Orthorhombic Ta3Al5 from first principles

Ta3Al5 was built from Ti3Al5 (Fmm2; itself made from Al by substitution) by replacing Ti by Ta.

Method
Our DFT code relaxed the cell in r2SCAN, with our DFT code's soft PAW datasets, plane waves to 500 eV, Gaussian smearing of 0.1 eV. A copy was also relaxed with the hybrid HSE06 (our DFT code).

Computing times, on virtual CPUs of a shared AMD EPYC server
Method | k-points | One run
r2SCAN (our DFT code) | 8×8×8 | 89 s on 1 CPU
SCAN (VASP) | 8×8×8 | not given
OFR2 (VASP) | 8×8×8 | not given
HSE06 (our DFT code) | 7×7×7 | 71 s on 4 CPUs
HSEsol (our DFT code) | 7×7×7 | 83 s on 4 CPUs
One run is the wall time to compute the 8-atom cell from scratch, at fixed geometry with those k-points, plus any analysis of its bands, orbitals and charges, which differs between methods.

The resistivity is only the part that phonons cause in a perfect, ordered crystal, by the Boltzmann equation with harmonic phonons and no thermal expansion. In tests, half of 74 compounds measured 1.1 to 2 times r2SCAN's value, or 1.2 to 2.1 times PBEsol's, in part from their defects. A quarter measured more, carbides often several times as much, and a few about a third less than was computed. Spin-orbit coupling is left out, and can matter with Ta: in tests with Ta, W, Re, Ir and Pt, leaving it out put the resistivity 4 to 36% low. With a mean free path under about 3 nm a real metal's resistivity begins to saturate. That is left out, and may be why PBEsol puts titanium's and vanadium's about 25% high. Vanadium's is 60% high in r2SCAN, which makes its coupling too strong. The mean over directions is the inverse of the mean conductivity, and is near a polycrystal's value. HSE06 tends to make a metal's bands too wide and its moments too large, so a GGA is often nearer to measurement.

Structure
The crystal is orthorhombic (Fmm2). Its primitive cell in fractional coordinates:
a, b, c = 7.005, 6.663, 4.776 Å; α, β, γ = 73.45°, 65.74°, 40.81°
Al 0.0018 0.0018 0.9982
Al 0.7528 0.7528 0.2472
Al 0.4922 0.4922 0.5078
Al 0.8779 0.8779 0.6221
Al 0.3779 0.3779 0.1221
Ta 0.2472 0.2472 0.7528
Ta 0.6251 0.6251 0.8749
Ta 0.1251 0.1251 0.3749

Stability
At 0 K, r2SCAN finds no imaginary vibration in a supercell of 216 atoms.

Properties
Formation energy (eV/atom): r2SCAN gives −0.144, HSE06 gives −0.164
Volume per atom (Å³): r2SCAN gives 16.59, HSE06 gives 16.69
Resistivity from phonons at 300 K (mean over directions), in μΩ cm: r2SCAN gives 84

It has no band gap in r2SCAN, and the states at the Fermi level are mainly Ta d and Al p. It has none in HSE06 or HSEsol either. The force field EAM has no result, as it relaxes the crystal to another structure.